Relaxed structures: HfZrS2Se2

In HfZrS2Se2, one S atom in 12 (site 3 of 4) was replaced by Cl or Br. All runs used one cell of 36 atoms, in which the atoms and the lattice relaxed.

HfZrS2Se2 (P3m1), relaxed in r2SCAN+D3(BJ):
{"group": "P3m1", "cell": {"a": 3.708, "c": 24.128}, "sites": [["Hf", "1a", 0, 0, 0.2469], ["Hf", "1a", 0, 0, 0.4971], ["S", "1b", "1/3", "2/3", 0.1899], ["S", "1b", "1/3", "2/3", 0.4401], ["S", "1b", "1/3", "2/3", 0.689], ["S", "1b", "1/3", "2/3", 0.9388], ["Se", "1c", "2/3", "1/3", 0.064], ["Se", "1c", "2/3", "1/3", 0.3131], ["Se", "1c", "2/3", "1/3", 0.5633], ["Se", "1c", "2/3", "1/3", 0.8142], ["Zr", "1a", 0, 0, 0.7468], ["Zr", "1a", 0, 0, 0.9967]]}

HfZrS2Se2 (P3m1), relaxed in rVV10:
{"group": "P3m1", "cell": {"a": 3.745, "c": 24.085}, "sites": [["Hf", "1a", 0, 0, 0.5034], ["Hf", "1a", 0, 0, 0.7532], ["S", "1b", "1/3", "2/3", 0.062], ["S", "1b", "1/3", "2/3", 0.3121], ["S", "1b", "1/3", "2/3", 0.5611], ["S", "1b", "1/3", "2/3", 0.811], ["Se", "1c", "2/3", "1/3", 0.1847], ["Se", "1c", "2/3", "1/3", 0.4355], ["Se", "1c", "2/3", "1/3", 0.6853], ["Se", "1c", "2/3", "1/3", 0.9346], ["Zr", "1a", 0, 0, 0.0035], ["Zr", "1a", 0, 0, 0.2536]]}

Cl substituting for S (site 3 of 4) in HfZrS2Se2 (P3m1), 1 in 12, spin-polarized, relaxed in r2SCAN+D3(BJ):
{"group": "P31m", "cell": {"a": 6.414, "c": 24.187}, "sites": [["Cl", "1a", 0, 0, 0.6869], ["Hf", "3c", 0, 0.3333, 0.4962], ["Hf", "3c", 0, 0.3333, 0.2466], ["S", "1a", 0, 0, 0.1897], ["S", "1a", 0, 0, 0.4393], ["S", "1a", 0, 0, 0.9391], ["S", "2b", "1/3", "2/3", 0.1897], ["S", "2b", "1/3", "2/3", 0.4393], ["S", "2b", "1/3", "2/3", 0.6886], ["S", "2b", "1/3", "2/3", 0.939], ["Se", "3c", 0, 0.6664, 0.5624], ["Se", "3c", 0, 0.6667, 0.0643], ["Se", "3c", 0, 0.6667, 0.3128], ["Se", "3c", 0, 0.674, 0.8151], ["Zr", "3c", 0, 0.3334, 0.9971], ["Zr", "3c", 0, 0.3528, 0.7493]]}

Cl substituting for S (site 3 of 4) in HfZrS2Se2 (P3m1), 1 in 12, spin-polarized, relaxed in rVV10:
{"group": "P31m", "cell": {"a": 6.48, "c": 24.152}, "sites": [["Cl", "1a", 0, 0, 0.6858], ["Hf", "3c", 0, 0.3333, 0.4959], ["Hf", "3c", 0, 0.3333, 0.2465], ["S", "1a", 0, 0, 0.1889], ["S", "1a", 0, 0, 0.4383], ["S", "1a", 0, 0, 0.9383], ["S", "2b", "1/3", "2/3", 0.1889], ["S", "2b", "1/3", "2/3", 0.4383], ["S", "2b", "1/3", "2/3", 0.6874], ["S", "2b", "1/3", "2/3", 0.9381], ["Se", "3c", 0, 0.6663, 0.5637], ["Se", "3c", 0, 0.6666, 0.0656], ["Se", "3c", 0, 0.6667, 0.3143], ["Se", "3c", 0, 0.6743, 0.816], ["Zr", "3c", 0, 0.3334, 0.9969], ["Zr", "3c", 0, 0.3538, 0.7489]]}

Br substituting for S (site 3 of 4) in HfZrS2Se2 (P3m1), 1 in 12, spin-polarized, relaxed in r2SCAN+D3(BJ):
{"group": "P31m", "cell": {"a": 6.422, "c": 24.292}, "sites": [["Br", "1a", 0, 0, 0.6819], ["Hf", "3c", 0, 0.3332, 0.4944], ["Hf", "3c", 0, 0.3333, 0.2462], ["S", "1a", 0, 0, 0.1896], ["S", "1a", 0, 0, 0.4379], ["S", "1a", 0, 0, 0.9404], ["S", "2b", "1/3", "2/3", 0.1896], ["S", "2b", "1/3", "2/3", 0.4379], ["S", "2b", "1/3", "2/3", 0.6911], ["S", "2b", "1/3", "2/3", 0.9402], ["Se", "3c", 0, 0.6658, 0.5603], ["Se", "3c", 0, 0.6667, 0.0648], ["Se", "3c", 0, 0.6667, 0.312], ["Se", "3c", 0, 0.6756, 0.8169], ["Zr", "3c", 0, 0.3334, 0.998], ["Zr", "3c", 0, 0.3545, 0.7516]]}

Br substituting for S (site 3 of 4) in HfZrS2Se2 (P3m1), 1 in 12, spin-polarized, relaxed in rVV10:
{"group": "P31m", "cell": {"a": 6.489, "c": 24.26}, "sites": [["Br", "1a", 0, 0, 0.6804], ["Hf", "3c", 0, 0.3332, 0.4942], ["Hf", "3c", 0, 0.3333, 0.2461], ["S", "1a", 0, 0, 0.1888], ["S", "1a", 0, 0, 0.437], ["S", "1a", 0, 0, 0.9396], ["S", "2b", "1/3", "2/3", 0.1888], ["S", "2b", "1/3", "2/3", 0.4369], ["S", "2b", "1/3", "2/3", 0.6899], ["S", "2b", "1/3", "2/3", 0.9393], ["Se", "3c", 0, 0.6654, 0.5616], ["Se", "3c", 0, 0.6666, 0.0661], ["Se", "3c", 0, 0.6667, 0.3135], ["Se", "3c", 0, 0.6761, 0.8178], ["Zr", "3c", 0, 0.3334, 0.9977], ["Zr", "3c", 0, 0.3557, 0.7512]]}
